Hexagonal CdYAl from first principles

CdYAl was built from MgYAl (P63/mmc) by replacing Mg by Cd.

How was it computed?
Structure relaxed by r2SCAN in our DFT code. Relaxed separately: the hybrid HSE06 (our DFT code), PBEsol (our DFT code) and the hybrid HSEsol+SOC (our DFT code).

Computing times, on virtual CPUs of a shared AMD EPYC server
Method | k-points | One run
r2SCAN (our DFT code) | 9×9×5 | 38 s on 1 CPU
r2SCAN (VASP) | 9×9×5 | not given
PBEsol (our DFT code) | 9×9×5 | 25 s on 1 CPU
LAK (VASP) | 9×9×5 | not given
OFR2 (VASP) | 9×9×5 | not given
HSE06 (our DFT code) | 7×7×4 | 32 s on 4 CPUs
HSEsol+SOC (our DFT code) | 7×7×4 | 2.9 min on 8 CPUs
One run is the wall time to compute the 6-atom cell from scratch, at fixed geometry with those k-points, plus any analysis of its bands, orbitals and charges, which differs between methods.

HSE06 tends to make a metal's bands too wide and its moments too large, so a GGA is often nearer to measurement. HSEsol+SOC tends to make a metal's bands too wide and its moments too large, so a GGA is often nearer to measurement. HSEsol is HSE06's screened hybrid on PBEsol in place of PBE. The density of states is a broadened average over interpolated bands, and can be 20% or more from the value at the Fermi level itself.

Where are the atoms?
The crystal is hexagonal (P63/mmc). Its primitive cell in fractional coordinates:
a, b, c = 4.672, 4.672, 7.26 Å; α, β, γ = 90°, 90°, 120°
Cd 0.3333 0.6667 0.25
Cd 0.6667 0.3333 0.75
Al 0.3333 0.6667 0.75
Al 0.6667 0.3333 0.25
Y 0 0 0
Y 0 0 0.5

What is known of its stability?
At 0 K, PBEsol finds it unstable, with imaginary vibration at the zone centre (down to 104i cm⁻¹).

What does the calculation predict?
Property | r2SCAN | HSE06 | PBEsol | HSEsol+SOC
Formation energy (eV/atom) | −0.448 | −0.455 | −0.420 | n/a
Volume per atom (Å³) | 22.88 | 23.04 | 22.10 | 22.33
Bulk modulus (GPa) | n/a | 67 | 72 | n/a
Density of states at E_F (states/eV per atom) | 0.61 | 0.45 | 0.70 | 0.46
Shear modulus (GPa) | n/a | 50 | 47 | n/a
Debye temperature from elasticity (K) | n/a | 350 | 337 | n/a
Highest phonon at Γ (cm⁻¹) | n/a | 281 | n/a | n/a

It has no band gap in r2SCAN, and the states at the Fermi level are mainly Y d. It has none in HSE06 or HSEsol+SOC either.